Relaxed structures: La4NiGa3

In La4NiGa3, every Ga atom was replaced by Al or In. Each began in the structure of La4NiGa3, and the atoms and the lattice relaxed within its symmetry.

La4NiGa3 (Pmm2), relaxed in SG4 (VASP):
{"group": "Pmm2", "cell": {"a": 4.247, "b": 4.471, "c": 10.617}, "sites": [["Ga", "1b", 0, 0.5, 0.7645], ["Ga", "1c", 0.5, 0, 0.3865], ["Ga", "1d", 0.5, 0.5, 0.9038], ["La", "1a", 0, 0, 0.0027], ["La", "1b", 0, 0.5, 0.4568], ["La", "1c", 0.5, 0, 0.6874], ["La", "1d", 0.5, 0.5, 0.1881], ["Ni", "1a", 0, 0, 0.2693]]}

La4NiGa3 (Pmm2), relaxed in r2SCAN+rVV10 (our DFT code):
{"group": "Pmm2", "cell": {"a": 4.301, "b": 4.574, "c": 10.578}, "sites": [["Ga", "1b", 0, 0.5, 0.7645], ["Ga", "1c", 0.5, 0, 0.3844], ["Ga", "1d", 0.5, 0.5, 0.9032], ["La", "1a", 0, 0, 0.0044], ["La", "1b", 0, 0.5, 0.4534], ["La", "1c", 0.5, 0, 0.6893], ["La", "1d", 0.5, 0.5, 0.1892], ["Ni", "1a", 0, 0, 0.2707]]}

La4NiAl3 (Pmm2), relaxed in PBEsol (our DFT code):
{"group": "Pmm2", "cell": {"a": 4.325, "b": 4.563, "c": 10.694}, "sites": [["Al", "1b", 0, 0.5, 0.7665], ["Al", "1c", 0.5, 0, 0.3804], ["Al", "1d", 0.5, 0.5, 0.9024], ["La", "1a", 0, 0, 0.0129], ["La", "1b", 0, 0.5, 0.4514], ["La", "1c", 0.5, 0, 0.6852], ["La", "1d", 0.5, 0.5, 0.1872], ["Ni", "1a", 0, 0, 0.2731]]}

La4NiAl3 (Pmm2), relaxed in SG4 (VASP):
{"group": "Pmm2", "cell": {"a": 4.328, "b": 4.55, "c": 10.727}, "sites": [["Al", "1b", 0, 0.5, 0.767], ["Al", "1c", 0.5, 0, 0.3807], ["Al", "1d", 0.5, 0.5, 0.9026], ["La", "1a", 0, 0, 0.0112], ["La", "1b", 0, 0.5, 0.4524], ["La", "1c", 0.5, 0, 0.6849], ["La", "1d", 0.5, 0.5, 0.1872], ["Ni", "1a", 0, 0, 0.2732]]}

La4NiAl3 (Pmm2), relaxed in r2SCAN+rVV10 (our DFT code):
{"group": "Pmm2", "cell": {"a": 4.378, "b": 4.668, "c": 10.7}, "sites": [["Al", "1b", 0, 0.5, 0.7678], ["Al", "1c", 0.5, 0, 0.3776], ["Al", "1d", 0.5, 0.5, 0.9016], ["La", "1a", 0, 0, 0.013], ["La", "1b", 0, 0.5, 0.4491], ["La", "1c", 0.5, 0, 0.687], ["La", "1d", 0.5, 0.5, 0.1883], ["Ni", "1a", 0, 0, 0.2746]]}

La4NiAl3 (Pmm2), relaxed in HSE06 (our DFT code):
{"group": "Pmm2", "cell": {"a": 4.414, "b": 4.658, "c": 10.822}, "sites": [["Al", "1b", 0, 0.5, 0.7681], ["Al", "1c", 0.5, 0, 0.3785], ["Al", "1d", 0.5, 0.5, 0.9021], ["La", "1a", 0, 0, 0.009], ["La", "1b", 0, 0.5, 0.4501], ["La", "1c", 0.5, 0, 0.6871], ["La", "1d", 0.5, 0.5, 0.1889], ["Ni", "1a", 0, 0, 0.2753]]}

La4NiIn3 (Pmm2), relaxed in PBEsol (our DFT code):
{"group": "Pmm2", "cell": {"a": 4.565, "b": 4.567, "c": 11.095}, "sites": [["In", "1b", 0, 0.5, 0.6088], ["In", "1c", 0.5, 0, 0.2475], ["In", "1d", 0.5, 0.5, 0.088], ["La", "1a", 0, 0, 0.9796], ["La", "1b", 0, 0.5, 0.3151], ["La", "1c", 0.5, 0, 0.5574], ["La", "1d", 0.5, 0.5, 0.8082], ["Ni", "1a", 0, 0, 0.7364]]}

La4NiIn3 (Pmm2), relaxed in SG4 (VASP):
{"group": "Pmm2", "cell": {"a": 4.528, "b": 4.584, "c": 11.162}, "sites": [["In", "1b", 0, 0.5, 0.609], ["In", "1c", 0.5, 0, 0.246], ["In", "1d", 0.5, 0.5, 0.0883], ["La", "1a", 0, 0, 0.9813], ["La", "1b", 0, 0.5, 0.3165], ["La", "1c", 0.5, 0, 0.5557], ["La", "1d", 0.5, 0.5, 0.809], ["Ni", "1a", 0, 0, 0.7351]]}

La4NiIn3 (Pmm2), relaxed in r2SCAN+rVV10 (our DFT code):
{"group": "Pmm2", "cell": {"a": 4.596, "b": 4.682, "c": 11.097}, "sites": [["In", "1b", 0, 0.5, 0.7528], ["In", "1c", 0.5, 0, 0.3898], ["In", "1d", 0.5, 0.5, 0.912], ["La", "1a", 0, 0, 0.0198], ["La", "1b", 0, 0.5, 0.4417], ["La", "1c", 0.5, 0, 0.6874], ["La", "1d", 0.5, 0.5, 0.1936], ["Ni", "1a", 0, 0, 0.2621]]}

La4NiIn3 (Pmm2), relaxed in HSE06 (our DFT code):
{"group": "Pmm2", "cell": {"a": 4.625, "b": 4.68, "c": 11.231}, "sites": [["In", "1b", 0, 0.5, 0.7542], ["In", "1c", 0.5, 0, 0.3891], ["In", "1d", 0.5, 0.5, 0.9125], ["La", "1a", 0, 0, 0.0176], ["La", "1b", 0, 0.5, 0.4445], ["La", "1c", 0.5, 0, 0.6868], ["La", "1d", 0.5, 0.5, 0.1929], ["Ni", "1a", 0, 0, 0.2616]]}

La4NiAl3 (Pmm2), held on the lattice of La4NiGa3, relaxed in r2SCAN (our DFT code):
{"group": "Pmm2", "cell": {"a": 4.325, "b": 4.6, "c": 10.633}, "sites": [["Al", "1b", 0, 0.5, 0.7678], ["Al", "1c", 0.5, 0, 0.3786], ["Al", "1d", 0.5, 0.5, 0.9014], ["La", "1a", 0, 0, 0.0129], ["La", "1b", 0, 0.5, 0.4517], ["La", "1c", 0.5, 0, 0.6856], ["La", "1d", 0.5, 0.5, 0.1872], ["Ni", "1a", 0, 0, 0.2739]]}

La4NiAl3 (Pmm2), held on the lattice of La4NiGa3, relaxed in PBEsol (our DFT code):
{"group": "Pmm2", "cell": {"a": 4.247, "b": 4.486, "c": 10.578}, "sites": [["Al", "1b", 0, 0.5, 0.7662], ["Al", "1c", 0.5, 0, 0.3814], ["Al", "1d", 0.5, 0.5, 0.9024], ["La", "1a", 0, 0, 0.0136], ["La", "1b", 0, 0.5, 0.4549], ["La", "1c", 0.5, 0, 0.6831], ["La", "1d", 0.5, 0.5, 0.1862], ["Ni", "1a", 0, 0, 0.2714]]}

La4NiAl3 (Pmm2), held on the lattice of La4NiGa3, relaxed in SG4 (VASP):
{"group": "Pmm2", "cell": {"a": 4.247, "b": 4.471, "c": 10.618}, "sites": [["Al", "1b", 0, 0.5, 0.7666], ["Al", "1c", 0.5, 0, 0.3817], ["Al", "1d", 0.5, 0.5, 0.9025], ["La", "1a", 0, 0, 0.0122], ["La", "1b", 0, 0.5, 0.4556], ["La", "1c", 0.5, 0, 0.6829], ["La", "1d", 0.5, 0.5, 0.1861], ["Ni", "1a", 0, 0, 0.2713]]}

La4NiAl3 (Pmm2), held on the lattice of La4NiGa3, relaxed in r2SCAN+rVV10 (our DFT code):
{"group": "Pmm2", "cell": {"a": 4.3, "b": 4.574, "c": 10.58}, "sites": [["Al", "1b", 0, 0.5, 0.7676], ["Al", "1c", 0.5, 0, 0.379], ["Al", "1d", 0.5, 0.5, 0.9015], ["La", "1a", 0, 0, 0.014], ["La", "1b", 0, 0.5, 0.4524], ["La", "1c", 0.5, 0, 0.6846], ["La", "1d", 0.5, 0.5, 0.187], ["Ni", "1a", 0, 0, 0.2731]]}

La4NiAl3 (Pmm2), held on the lattice of La4NiGa3, relaxed in HSE06 (our DFT code):
{"group": "Pmm2", "cell": {"a": 4.359, "b": 4.567, "c": 10.73}, "sites": [["Al", "1b", 0, 0.5, 0.7681], ["Al", "1c", 0.5, 0, 0.3796], ["Al", "1d", 0.5, 0.5, 0.902], ["La", "1a", 0, 0, 0.0105], ["La", "1b", 0, 0.5, 0.452], ["La", "1c", 0.5, 0, 0.6853], ["La", "1d", 0.5, 0.5, 0.1877], ["Ni", "1a", 0, 0, 0.274]]}
